Relaxed structures: Ta2IrCo5

In Ta2IrCo5, every Ta atom was replaced by Ti, Nb or W. Each began in the structure of Ta2IrCo5, and the atoms and the lattice relaxed within its symmetry.

Ta2IrCo5 (Amm2), relaxed in PBEsol (GPAW):
{"group": "Amm2", "cell": {"a": 4.174, "b": 5.227, "c": 8.964}, "sites": [["Co", "2a", 0, 0, 0.8414], ["Co", "4d", 0, 0.2419, 0.0782], ["Co", "4e", 0.5, 0.2364, 0.9183], ["Ir", "2b", 0.5, 0, 0.1593], ["Ta", "2a", 0, 0, 0.3401], ["Ta", "2b", 0.5, 0, 0.6662]]}

Ta2IrCo5 (Amm2), relaxed in LDA (VASP):
{"group": "Amm2", "cell": {"a": 4.134, "b": 5.189, "c": 8.89}, "sites": [["Co", "2a", 0, 0, 0.8418], ["Co", "4d", 0, 0.2416, 0.0778], ["Co", "4e", 0.5, 0.2359, 0.9181], ["Ir", "2b", 0.5, 0, 0.1589], ["Ta", "2a", 0, 0, 0.3412], ["Ta", "2b", 0.5, 0, 0.6663]]}

Ti2IrCo5 (Amm2), relaxed in LDA (VASP):
{"group": "Amm2", "cell": {"a": 4.052, "b": 5.097, "c": 8.782}, "sites": [["Co", "2a", 0, 0, 0.8376], ["Co", "4d", 0, 0.2424, 0.0782], ["Co", "4e", 0.5, 0.2376, 0.9159], ["Ir", "2b", 0.5, 0, 0.1649], ["Ti", "2a", 0, 0, 0.3467], ["Ti", "2b", 0.5, 0, 0.6625]]}

Nb2IrCo5 (Amm2), relaxed in LDA (VASP):
{"group": "Amm2", "cell": {"a": 4.134, "b": 5.205, "c": 8.915}, "sites": [["Co", "2a", 0, 0, 0.8426], ["Co", "4d", 0, 0.2403, 0.0774], ["Co", "4e", 0.5, 0.235, 0.9182], ["Ir", "2b", 0.5, 0, 0.1583], ["Nb", "2a", 0, 0, 0.3413], ["Nb", "2b", 0.5, 0, 0.6666]]}

W2IrCo5 (Amm2), spin-polarized, relaxed in LDA (VASP) (doubtful):
{"group": "Amm2", "cell": {"a": 4.066, "b": 5.149, "c": 8.795}, "sites": [["Co", "2a", 0, 0, 0.8379], ["Co", "4d", 0, 0.2499, 0.0788], ["Co", "4e", 0.5, 0.2425, 0.9174], ["Ir", "2b", 0.5, 0, 0.1596], ["W", "2a", 0, 0, 0.3418], ["W", "2b", 0.5, 0, 0.6682]]}

W2IrCo5 (Amm2), held on the lattice of Ta2IrCo5, spin-polarized, relaxed in PBEsol (GPAW):
{"group": "Amm2", "cell": {"a": 4.174, "b": 5.227, "c": 8.964}, "sites": [["Co", "2a", 0, 0, 0.8368], ["Co", "4d", 0, 0.2498, 0.5796], ["Co", "4e", 0.5, 0.2439, 0.9177], ["Ir", "2b", 0.5, 0, 0.1605], ["W", "2a", 0, 0, 0.3402], ["W", "2b", 0.5, 0, 0.668]]}

W2IrCo5 (Amm2), held on the lattice of Ta2IrCo5, spin-polarized, relaxed in LDA (VASP) (doubtful):
{"group": "Amm2", "cell": {"a": 4.134, "b": 5.189, "c": 8.89}, "sites": [["Co", "2a", 0, 0, 0.8373], ["Co", "4d", 0, 0.2499, 0.5788], ["Co", "4e", 0.5, 0.243, 0.9176], ["Ir", "2b", 0.5, 0, 0.16], ["W", "2a", 0, 0, 0.3414], ["W", "2b", 0.5, 0, 0.6684]]}
